Relaxed structures: W3MoGeSi7

In W3MoGeSi7, one W atom in 9 (next to 1 Ge and 9 Si) was replaced by Zr or Nb. All runs used one cell of 36 atoms, in which the atoms and the lattice relaxed.

W3MoGeSi7 (Imm2), relaxed in r2SCAN:
{"group": "Imm2", "cell": {"a": 4.56, "b": 9.121, "c": 7.851}, "sites": [["Ge", "2b", 0, 0.5, 0.6669], ["Mo", "2b", 0, 0.5, 0.0029], ["Si", "2a", 0, 0, 0.3381], ["Si", "2a", 0, 0, 0.6646], ["Si", "2b", 0, 0.5, 0.3324], ["Si", "4d", 0, 0.2472, 0.8362], ["Si", "4d", 0, 0.2505, 0.1643], ["W", "2a", 0, 0, 0.9976], ["W", "4d", 0, 0.248, 0.4983]]}

Zr substituting for W (next to 1 Ge and 9 Si) in W3MoGeSi7 (Imm2), 1 in 9, relaxed in r2SCAN:
36
Lattice="0 0.002 -7.9137 -6.8699 4.5798 3.9557 6.8699 4.5798 3.9557" pbc="T T T"
Si -2.298 2.289 -5.26
Si 2.29 2.288 -5.231
W -0.033 2.272 -3.945
W -2.279 4.571 -3.938
W 2.29 4.599 -3.939
Si -2.299 2.315 -2.658
Si 2.29 2.322 -2.689
Si -4.58 4.537 -2.614
Si 0 4.585 -2.631
Si 4.58 4.585 -2.631
Si -0.052 2.291 -1.315
Si -2.288 4.577 -1.302
Si 2.29 4.625 -1.321
Si 0.008 6.869 -1.304
W -2.31 2.309 0.013
Zr 2.29 2.297 0.007
Mo -4.58 4.567 -0.021
Mo -0.007 4.593 -0.024
Mo 4.587 4.593 -0.024
W -2.257 6.852 0.011
W 2.29 6.859 0.013
W -0.011 9.151 0.018
Si -0.051 2.259 1.31
Si -2.289 4.576 1.279
Si 2.29 4.629 1.295
Si 0.009 6.895 1.298
Ge -4.58 4.554 2.623
Ge 0.002 4.578 2.634
Ge 4.578 4.578 2.634
Si -2.238 6.871 2.64
Si 2.29 6.873 2.653
Si -0.002 9.157 2.653
W 0.02 6.888 3.968
Si -0.001 9.156 5.235
Si -2.239 6.839 5.265
Si 2.29 6.852 5.257

Zr substituting for W (next to 1 Ge and 9 Si) in W3MoGeSi7 (Imm2), 1 in 9, relaxed in PBEsol:
36
Lattice="0 0.0017 -7.9185 -6.8441 4.5629 3.9583 6.8441 4.5629 3.9583" pbc="T T T"
Si -2.289 2.28 -5.266
Si 2.281 2.279 -5.24
W -0.032 2.264 -3.947
W -2.27 4.554 -3.94
W 2.281 4.582 -3.941
Si -2.289 2.303 -2.657
Si 2.281 2.31 -2.685
Si -4.563 4.526 -2.615
Si 0.001 4.566 -2.631
Si 4.562 4.566 -2.631
Si -0.045 2.284 -1.317
Si -2.281 4.561 -1.305
Si 2.281 4.602 -1.321
Si 0.007 6.843 -1.307
W -2.3 2.3 0.013
Zr 2.281 2.288 0.007
Mo -4.563 4.55 -0.021
Mo -0.007 4.576 -0.024
Mo 4.57 4.576 -0.024
W -2.25 6.827 0.011
W 2.281 6.834 0.013
W -0.011 9.116 0.018
Si -0.045 2.254 1.312
Si -2.281 4.56 1.283
Si 2.281 4.606 1.297
Si 0.008 6.866 1.301
Ge -4.563 4.542 2.623
Ge 0.002 4.561 2.633
Ge 4.561 4.561 2.633
Si -2.236 6.846 2.641
Si 2.281 6.848 2.652
Si -0.001 9.124 2.653
W 0.019 6.863 3.971
Si 0 9.123 5.241
Si -2.237 6.817 5.27
Si 2.281 6.829 5.263

Nb substituting for W (next to 1 Ge and 9 Si) in W3MoGeSi7 (Imm2), 1 in 9, relaxed in r2SCAN:
36
Lattice="0 0.0009 -7.8842 -6.8455 4.5658 3.9416 6.8455 4.5658 3.9416" pbc="T T T"
Si -2.282 2.28 -5.241
Si 2.282 2.28 -5.234
W -0.011 2.265 -3.93
W -2.273 4.558 -3.923
W 2.282 4.576 -3.923
Si 2.282 2.312 -2.656
Si -2.282 2.308 -2.648
Si -4.564 4.557 -2.615
Si 0.001 4.567 -2.619
Si 4.563 4.567 -2.619
Si -0.011 2.286 -1.301
Si -2.282 4.565 -1.3
Si 2.282 4.577 -1.304
Si 0 6.846 -1.299
W -2.289 2.301 0.013
Nb 2.282 2.295 0.009
Mo -4.564 4.558 -0.022
Mo -0.007 4.575 -0.023
Mo 4.571 4.575 -0.023
W -2.271 6.831 0.012
W 2.282 6.833 0.013
W -0.009 9.124 0.019
Si -0.01 2.255 1.296
Si -6.845 4.565 1.278
Si -2.283 4.565 1.278
Si 2.282 4.578 1.281
Si 0.001 6.873 1.294
Ge -4.564 4.564 2.623
Ge 0.001 4.564 2.623
Ge 4.562 4.564 2.623
Si -2.271 6.852 2.64
Si 2.282 6.852 2.642
Si 0 9.131 2.642
W 0.007 6.867 3.954
Si -2.271 6.821 5.238
Si 2.282 6.827 5.239

Nb substituting for W (next to 1 Ge and 9 Si) in W3MoGeSi7 (Imm2), 1 in 9, relaxed in PBEsol:
36
Lattice="0 0.0008 -7.89 -6.8218 4.5501 3.9445 6.8218 4.5501 3.9445" pbc="T T T"
Si -2.274 2.272 -5.247
Si 2.274 2.272 -5.242
W -0.011 2.257 -3.932
W -2.266 4.542 -3.926
W 2.274 4.56 -3.926
Si 2.274 2.301 -2.655
Si -2.274 2.297 -2.647
Si -4.548 4.543 -2.615
Si 0.001 4.551 -2.619
Si 4.547 4.551 -2.619
Si -0.009 2.279 -1.304
Si -6.821 4.55 -1.303
Si -2.275 4.55 -1.303
Si 2.274 4.559 -1.306
Si 0 6.822 -1.302
W -2.281 2.293 0.013
Nb 2.274 2.287 0.009
Mo -4.548 4.542 -0.022
Mo -0.007 4.559 -0.023
Mo 4.555 4.559 -0.023
W -2.263 6.807 0.012
W 2.274 6.81 0.013
W -0.008 9.093 0.019
Si -0.009 2.251 1.299
Si -6.821 4.549 1.282
Si -2.275 4.549 1.282
Si 2.274 4.56 1.284
Si 0 6.847 1.297
Ge 0.002 4.548 2.623
Ge 4.546 4.548 2.623
Ge -4.548 4.55 2.623
Si -2.265 6.829 2.641
Si 2.274 6.829 2.642
W 0.007 6.843 3.957
Si -2.265 6.801 5.243
Si 2.274 6.806 5.245
